Relaxed structures: Na2InRhO4

In Na2InRhO4, one In atom in 4 was replaced by Cd or Tl. All runs used one cell of 32 atoms, in which the atoms and the lattice relaxed.

Na2InRhO4 (P2/m), relaxed in r2SCAN:
{"group": "P2/m", "cell": {"a": 5.466, "b": 3.179, "c": 5.622, "beta": 109.18}, "sites": [["In", "1f", 0, 0.5, 0.5], ["Na", "1a", 0, 0, 0], ["Na", "1e", 0.5, 0.5, 0], ["O", "2m", 0.2483, 0, 0.7139], ["O", "2n", 0.2782, 0.5, 0.2962], ["Rh", "1g", 0.5, 0, 0.5]]}

Na2InRhO4 (P2/m), relaxed in PBEsol:
{"group": "P2/m", "cell": {"a": 5.473, "b": 3.181, "c": 5.617, "beta": 109.19}, "sites": [["In", "1f", 0, 0.5, 0.5], ["Na", "1a", 0, 0, 0], ["Na", "1e", 0.5, 0.5, 0], ["O", "2m", 0.2508, 0, 0.7131], ["O", "2n", 0.2822, 0.5, 0.2997], ["Rh", "1g", 0.5, 0, 0.5]]}

Na2InRhO4 (P2/m), relaxed in r2SCAN+D3(BJ)-ATM:
{"group": "P2/m", "cell": {"a": 5.452, "b": 3.172, "c": 5.596, "beta": 109.24}, "sites": [["In", "1f", 0, 0.5, 0.5], ["Na", "1a", 0, 0, 0], ["Na", "1e", 0.5, 0.5, 0], ["O", "2m", 0.2486, 0, 0.715], ["O", "2n", 0.2778, 0.5, 0.295], ["Rh", "1g", 0.5, 0, 0.5]]}

Na2InRhO4 (P2/m), relaxed in HSE06:
{"group": "P2/m", "cell": {"a": 5.449, "b": 3.166, "c": 5.646, "beta": 108.98}, "sites": [["In", "1f", 0, 0.5, 0.5], ["Na", "1a", 0, 0, 0], ["Na", "1e", 0.5, 0.5, 0], ["O", "2m", 0.2485, 0, 0.7106], ["O", "2n", 0.2798, 0.5, 0.2993], ["Rh", "1g", 0.5, 0, 0.5]]}

Cd substituting for In in Na2InRhO4 (P2/m), 1 in 4, spin-polarized, relaxed in r2SCAN:
{"group": "C2/m", "cell": {"a": 10.999, "b": 12.71, "c": 6.432, "beta": 124.4}, "sites": [["Cd", "2d", 0, 0.5, 0.5], ["In", "2c", 0, 0, 0.5], ["In", "4h", 0, 0.2515, 0.5], ["Na", "2a", 0, 0, 0], ["Na", "2b", 0, 0.5, 0], ["Na", "4g", 0, 0.2463, 0], ["Na", "8j", 0.2458, 0.3759, 0.9946], ["O", "4i", 0.2413, 0, 0.708], ["O", "4i", 0.2485, 0, 0.2992], ["O", "8j", 0.0172, 0.1245, 0.2883], ["O", "8j", 0.0233, 0.3695, 0.2832], ["O", "8j", 0.2419, 0.2513, 0.7035], ["Rh", "8j", 0.2494, 0.1249, 0.5017]]}

Cd substituting for In in Na2InRhO4 (P2/m), 1 in 4, spin-polarized, relaxed in PBEsol:
{"group": "C2/m", "cell": {"a": 11.01, "b": 12.711, "c": 6.432, "beta": 124.45}, "sites": [["Cd", "2d", 0, 0.5, 0.5], ["In", "2c", 0, 0, 0.5], ["In", "4h", 0, 0.2517, 0.5], ["Na", "2a", 0, 0, 0], ["Na", "2b", 0, 0.5, 0], ["Na", "4g", 0, 0.2465, 0], ["Na", "8j", 0.2454, 0.3761, 0.9939], ["O", "4i", 0.2414, 0, 0.7044], ["O", "4i", 0.249, 0, 0.3026], ["O", "8j", 0.0186, 0.1245, 0.2891], ["O", "8j", 0.0248, 0.3699, 0.2844], ["O", "8j", 0.2423, 0.2515, 0.7001], ["Rh", "8j", 0.2491, 0.1249, 0.5016]]}

Cd substituting for In in Na2InRhO4 (P2/m), 1 in 4, spin-polarized, relaxed in r2SCAN+D3(BJ)-ATM:
{"group": "C2/m", "cell": {"a": 10.97, "b": 12.682, "c": 6.404, "beta": 124.46}, "sites": [["Cd", "2d", 0, 0.5, 0.5], ["In", "2c", 0, 0, 0.5], ["In", "4h", 0, 0.2515, 0.5], ["Na", "2a", 0, 0, 0], ["Na", "2b", 0, 0.5, 0], ["Na", "4g", 0, 0.2462, 0], ["Na", "8j", 0.2457, 0.3759, 0.9947], ["O", "4i", 0.2416, 0, 0.709], ["O", "4i", 0.2483, 0, 0.2982], ["O", "8j", 0.0168, 0.1245, 0.2872], ["O", "8j", 0.0228, 0.3696, 0.2821], ["O", "8j", 0.2422, 0.2513, 0.7046], ["Rh", "8j", 0.2494, 0.1249, 0.5016]]}

Cd substituting for In in Na2InRhO4 (P2/m), 1 in 4, spin-polarized, relaxed in HSE06:
{"group": "C2/m", "cell": {"a": 10.971, "b": 12.65, "c": 6.453, "beta": 124.18}, "sites": [["Cd", "2d", 0, 0.5, 0.5], ["In", "2c", 0, 0, 0.5], ["In", "4h", 0, 0.2516, 0.5], ["Na", "2a", 0, 0, 0], ["Na", "2b", 0, 0.5, 0], ["Na", "4g", 0, 0.2465, 0], ["Na", "8j", 0.2457, 0.3755, 0.9956], ["O", "4i", 0.2405, 0, 0.7048], ["O", "4i", 0.2486, 0, 0.3028], ["O", "8j", 0.0193, 0.1245, 0.2921], ["O", "8j", 0.025, 0.3694, 0.2862], ["O", "8j", 0.2409, 0.2513, 0.7002], ["Rh", "8j", 0.2494, 0.1247, 0.5017]]}

Tl substituting for In in Na2InRhO4 (P2/m), 1 in 4, relaxed in r2SCAN:
{"group": "C2/m", "cell": {"a": 11.026, "b": 12.776, "c": 6.444, "beta": 124.58}, "sites": [["In", "2c", 0, 0, 0.5], ["In", "4h", 0, 0.2495, 0.5], ["Na", "2a", 0, 0, 0], ["Na", "2b", 0, 0.5, 0], ["Na", "4g", 0, 0.2461, 0], ["Na", "8j", 0.249, 0.3747, 0.9996], ["O", "4i", 0.2405, 0, 0.7068], ["O", "4i", 0.2482, 0.5, 0.7015], ["O", "8j", 0.0161, 0.1245, 0.2868], ["O", "8j", 0.0218, 0.37, 0.2826], ["O", "8j", 0.2407, 0.2517, 0.703], ["Rh", "8j", 0.2486, 0.1255, 0.5019], ["Tl", "2d", 0, 0.5, 0.5]]}

Tl substituting for In in Na2InRhO4 (P2/m), 1 in 4, relaxed in PBEsol:
{"group": "C2/m", "cell": {"a": 11.056, "b": 12.779, "c": 6.449, "beta": 124.74}, "sites": [["In", "2c", 0, 0, 0.5], ["In", "4h", 0, 0.2497, 0.5], ["Na", "2a", 0, 0, 0], ["Na", "2b", 0, 0.5, 0], ["Na", "4g", 0, 0.2457, 0], ["Na", "8j", 0.2487, 0.3747, 0.9996], ["O", "4i", 0.2406, 0, 0.7043], ["O", "4i", 0.2486, 0.5, 0.6958], ["O", "8j", 0.0174, 0.1244, 0.2878], ["O", "8j", 0.0247, 0.3698, 0.2839], ["O", "8j", 0.2409, 0.2521, 0.6994], ["Rh", "8j", 0.2484, 0.1254, 0.5025], ["Tl", "2d", 0, 0.5, 0.5]]}

Tl substituting for In in Na2InRhO4 (P2/m), 1 in 4, relaxed in r2SCAN+D3(BJ)-ATM:
{"group": "C2/m", "cell": {"a": 10.999, "b": 12.748, "c": 6.416, "beta": 124.65}, "sites": [["In", "2c", 0, 0, 0.5], ["In", "4h", 0, 0.2495, 0.5], ["Na", "2a", 0, 0, 0], ["Na", "2b", 0, 0.5, 0], ["Na", "4g", 0, 0.246, 0], ["Na", "8j", 0.2489, 0.3747, 0.9994], ["O", "4i", 0.2409, 0, 0.7079], ["O", "4i", 0.2485, 0.5, 0.7028], ["O", "8j", 0.0157, 0.1244, 0.2858], ["O", "8j", 0.0213, 0.37, 0.2816], ["O", "8j", 0.241, 0.2517, 0.7042], ["Rh", "8j", 0.2486, 0.1255, 0.5019], ["Tl", "2d", 0, 0.5, 0.5]]}

Tl substituting for In in Na2InRhO4 (P2/m), 1 in 4, relaxed in HSE06:
{"group": "C2/m", "cell": {"a": 10.977, "b": 12.716, "c": 6.464, "beta": 124.31}, "sites": [["In", "2c", 0, 0, 0.5], ["In", "4h", 0, 0.2495, 0.5], ["Na", "2a", 0, 0, 0], ["Na", "2b", 0, 0.5, 0], ["Na", "4g", 0, 0.2468, 0], ["Na", "8j", 0.2494, 0.3746, 0.0001], ["O", "4i", 0.2396, 0, 0.703], ["O", "4i", 0.2463, 0.5, 0.6993], ["O", "8j", 0.0181, 0.1246, 0.2902], ["O", "8j", 0.0226, 0.3707, 0.2864], ["O", "8j", 0.2398, 0.2514, 0.7], ["Rh", "8j", 0.2487, 0.1255, 0.5015], ["Tl", "2d", 0, 0.5, 0.5]]}
